Relaxed structures: Al3P2As

A uniaxial stress strained Al3P2As along [0001]. Positive strain is tensile. Indices refer to the conventional cell of the ordered crystal (P3m1). On the cubic axes of the simpler crystal in which P and As aren't told apart, [0001] is of the type <111>. The atoms and the rest of the lattice relaxed, so that the only stress is the imposed one.

Al3P2As (P3m1), -1% uniaxial strain along [0001], relaxed in PBEsol (VASP):
{"group": "P3m1", "cell": {"a": 3.926, "c": 9.499}, "sites": [["Al", "1a", 0, 0, 0.6593], ["Al", "1b", "1/3", "2/3", 0.0062], ["Al", "1c", "2/3", "1/3", 0.3327], ["As", "1a", 0, 0, 0.9163], ["P", "1b", "1/3", "2/3", 0.2544], ["P", "1c", "2/3", "1/3", 0.5812]]}

Al3P2As (P3m1), -0.5% uniaxial strain along [0001], relaxed in PBEsol (VASP):
{"group": "P3m1", "cell": {"a": 3.922, "c": 9.547}, "sites": [["Al", "1a", 0, 0, 0.6596], ["Al", "1b", "1/3", "2/3", 0.0065], ["Al", "1c", "2/3", "1/3", 0.333], ["As", "1a", 0, 0, 0.916], ["P", "1b", "1/3", "2/3", 0.254], ["P", "1c", "2/3", "1/3", 0.5808]]}

Al3P2As (P3m1), +0.5% uniaxial strain along [0001], relaxed in PBEsol (VASP):
{"group": "P3m1", "cell": {"a": 3.913, "c": 9.643}, "sites": [["Al", "1a", 0, 0, 0.6603], ["Al", "1b", "1/3", "2/3", 0.0071], ["Al", "1c", "2/3", "1/3", 0.3336], ["As", "1a", 0, 0, 0.9154], ["P", "1b", "1/3", "2/3", 0.2534], ["P", "1c", "2/3", "1/3", 0.5802]]}

Al3P2As (P3m1), +1% uniaxial strain along [0001], relaxed in PBEsol (VASP):
{"group": "P3m1", "cell": {"a": 3.909, "c": 9.691}, "sites": [["Al", "1a", 0, 0, 0.6606], ["Al", "1b", "1/3", "2/3", 0.0074], ["Al", "1c", "2/3", "1/3", 0.3339], ["As", "1a", 0, 0, 0.9152], ["P", "1b", "1/3", "2/3", 0.253], ["P", "1c", "2/3", "1/3", 0.5799]]}

Al3P2As (P3m1), +1% uniaxial strain along [0001], other dimensions held, relaxed in PBEsol (VASP):
{"group": "P3m1", "cell": {"a": 3.917, "c": 9.691}, "sites": [["Al", "1a", 0, 0, 0.6605], ["Al", "1b", "1/3", "2/3", 0.0072], ["Al", "1c", "2/3", "1/3", 0.3338], ["As", "1a", 0, 0, 0.9153], ["P", "1b", "1/3", "2/3", 0.2531], ["P", "1c", "2/3", "1/3", 0.58]]}
